Relaxed structures: PbHfO3

In PbHfO3, a fraction x of the Hf atoms was replaced by Ti. Every composition used one cell of 10 atoms with 2 of these sites, and the atoms and the lattice relaxed.

PbHfO3 (Ima2), relaxed in PBEsol (VASP):
{"group": "Ima2", "cell": {"a": 5.511, "b": 9.81, "c": 5.517}, "sites": [["Hf", "4b", 0.25, 0.149, 0.4298], ["O", "4a", 0, 0, 0.3784], ["O", "8c", 0.0243, 0.2378, 0.696], ["Pb", "4b", 0.25, 0.623, 0.4995]]}

PbHfO3 (Ima2), relaxed in PBEsol+U (our DFT code):
{"group": "Ima2", "cell": {"a": 5.522, "b": 9.838, "c": 5.536}, "sites": [["Hf", "4b", 0.25, 0.1491, 0.4294], ["O", "4a", 0, 0, 0.3764], ["O", "8c", 0.0239, 0.2375, 0.6961], ["Pb", "4b", 0.25, 0.6235, 0.5018]]}

PbHfO3 (Ima2), relaxed in SCAN+rVV10 (VASP) (doubtful: this method may have relaxed the cell to another structure than the given one):
{"group": "Ima2", "cell": {"a": 5.467, "b": 9.84, "c": 5.493}, "sites": [["Hf", "4b", 0.25, 0.1466, 0.4352], ["O", "4a", 0, 0, 0.4087], ["O", "8c", 0.0219, 0.2437, 0.6938], ["Pb", "4b", 0.25, 0.6248, 0.4682]]}

PbHfO3 (Ima2), relaxed in LDA+U (SIESTA):
{"group": "Ima2", "cell": {"a": 5.494, "b": 9.725, "c": 5.467}, "sites": [["Hf", "4b", 0.25, 0.649, 0.0693], ["O", "4a", 0, 0, 0.6244], ["O", "8c", 0.0251, 0.7359, 0.8011], ["Pb", "4b", 0.25, 0.1208, 0.0042]]}

Pb2HfTiO6 (Cm), relaxed in PBEsol+U (our DFT code):
{"group": "Cm", "cell": {"a": 11.07, "b": 5.394, "c": 5.408, "beta": 119.22}, "sites": [["Hf", "2a", 0.3946, 0, 0.7044], ["O", "4b", 0.002, 0.2739, 0.0664], ["O", "4b", 0.0029, 0.2739, 0.5591], ["O", "4b", 0.2441, 0.2591, 0.5523], ["Pb", "2a", 0.129, 0, 0.9408], ["Pb", "2a", 0.3743, 0.5, 0.1862], ["Ti", "2a", 0.104, 0.5, 0.4137]]}

Pb2HfTiO6 (started in Cm), relaxed in r2SCAN (our DFT code):
{"group": "Imm2", "cell": {"a": 5.401, "b": 5.432, "c": 9.657}, "sites": [["Hf", "2a", 0, 0, 0.1046], ["O", "4c", 0.241, 0.5, 0.757], ["O", "8e", 0.2264, 0.2534, 0.9976], ["Pb", "2a", 0, 0, 0.6246], ["Pb", "2b", 0, 0.5, 0.3713], ["Ti", "2b", 0, 0.5, 0.8951]]}

Pb2HfTiO6 (Cm), relaxed in SCAN+rVV10 (VASP):
{"group": "Cm", "cell": {"a": 11.001, "b": 5.378, "c": 5.4, "beta": 119.39}, "sites": [["Hf", "2a", 0.3956, 0, 0.7057], ["O", "4b", 0.0021, 0.2739, 0.559], ["O", "4b", 0.0021, 0.2737, 0.0654], ["O", "4b", 0.244, 0.2579, 0.5545], ["Pb", "2a", 0.1307, 0, 0.9402], ["Pb", "2a", 0.3729, 0.5, 0.1828], ["Ti", "2a", 0.1044, 0.5, 0.414]]}

Pb2HfTiO6 (Cm), relaxed in LDA+U (SIESTA):
{"group": "Cm", "cell": {"a": 10.97, "b": 5.388, "c": 5.355, "beta": 119.14}, "sites": [["Hf", "2a", 0.1047, 0, 0.2954], ["O", "4b", 0.2549, 0.2578, 0.4506], ["O", "4b", 0.4965, 0.275, 0.4393], ["O", "4b", 0.4992, 0.275, 0.9347], ["Pb", "2a", 0.1294, 0.5, 0.8142], ["Pb", "2a", 0.3682, 0, 0.0533], ["Ti", "2a", 0.3964, 0.5, 0.5875]]}

PbTiO3 (Imma), relaxed in PBEsol (VASP):
{"group": "Imma", "cell": {"a": 5.297, "b": 5.304, "c": 9.292}, "sites": [["O", "4b", 0, 0, 0.5], ["O", "8g", 0.25, 0.0279, 0.75], ["Pb", "4e", 0, 0.25, 0.1161], ["Ti", "4e", 0, 0.25, 0.646]]}

PbTiO3 (Imma), relaxed in PBEsol+U (our DFT code):
{"group": "Imma", "cell": {"a": 5.301, "b": 5.309, "c": 9.371}, "sites": [["O", "4b", 0, 0, 0.5], ["O", "8g", 0.25, 0.0277, 0.75], ["Pb", "4e", 0, 0.25, 0.1172], ["Ti", "4e", 0, 0.25, 0.6455]]}

PbTiO3 (Imma), relaxed in SCAN+rVV10 (VASP):
{"group": "Imma", "cell": {"a": 5.298, "b": 5.3, "c": 9.309}, "sites": [["O", "4d", 0.25, 0.25, 0.75], ["O", "8f", 0.2227, 0, 0.5], ["Pb", "4e", 0, 0.25, 0.1341], ["Ti", "4e", 0, 0.25, 0.6041]]}

PbTiO3 (Imma), relaxed in LDA+U (SIESTA):
{"group": "Imma", "cell": {"a": 5.261, "b": 5.321, "c": 9.324}, "sites": [["O", "4b", 0, 0, 0.5], ["O", "8g", 0.25, 0.028, 0.75], ["Pb", "4e", 0, 0.25, 0.1145], ["Ti", "4e", 0, 0.25, 0.646]]}
